Monoclinic K3NaN4Cl2 from first principles

K3NaN4Cl2 was modelled from K2N2Cl (C2/m) by replacing 25% of the K by Na in an ordered pattern.

r2SCAN: meta-GGA DFT (our DFT code), gave the structure
HSE06: hybrid DFT (our DFT code), relaxed for itself
PBEsol: plane-wave DFT (our DFT code), relaxed for itself

Computing times, on virtual CPUs of a shared AMD EPYC server
Method | k-points | One run
r2SCAN (our DFT code) | 8×5×8 | 2.4 min on 1 CPU
PBEsol (our DFT code) | 8×5×8 | 88 s on 1 CPU
r2SCAN (our DFT code, second run) | 8×5×8 | 84 s on 1 CPU
HSE06 (our DFT code) | 8×5×8 | 87 s on 8 CPUs
One run is the wall time to compute the 10-atom cell from scratch, at fixed geometry with those k-points, plus any analysis of its bands, orbitals and charges, which differs between methods.

HSE06 tends to make a metal's bands too wide and its moments too large, so a GGA is often nearer to measurement. The density of states is a broadened average over interpolated bands, and can be 20% or more from the value at the Fermi level itself.

The crystal is monoclinic (Cm). Its primitive cell in fractional coordinates:
a, b, c = 4.1, 7.31, 7.566 Å; α, β, γ = 95.16°, 105.72°, 90°
N 0.2728 0.8446 0.5456
N 0.7798 0.3024 0.5595
N 0.2299 0.7009 0.4598
N 0.7333 0.1639 0.4667
Cl 0.9876 0.0143 0.9751
Cl 0.4954 0.4813 0.9908
Na 0.3776 0.1372 0.7553
K 0.8706 0.6442 0.7411
K 0.1325 0.3567 0.265
K 0.6205 0.8545 0.2411

Property | r2SCAN | HSE06 | PBEsol
Formation energy (eV/atom) | −0.936 | −0.741 | −0.839
Volume per atom (Å³) | 21.74 | 22.51 | 21.39
Bulk modulus (GPa) | n/a | n/a | 20
Density of states within 0.4 eV of E_F (states/eV per atom) | 0.47 | 0.33 | 0.47
Shear modulus (GPa) | n/a | n/a | 11
Debye temperature from elasticity (K) | n/a | n/a | 269

It has no band gap in r2SCAN, and the states at the Fermi level are mainly N p. It has none in HSE06 either. Local-orbital LDA in the program CP2K disagrees on the volume per atom, giving 19.70 Å³.

At 0 K, r2SCAN finds no imaginary vibration at the zone centre. Its r2SCAN energy of mixing from K2N2Cl and Na2N2Cl in the C2/m structure is +14 meV/atom.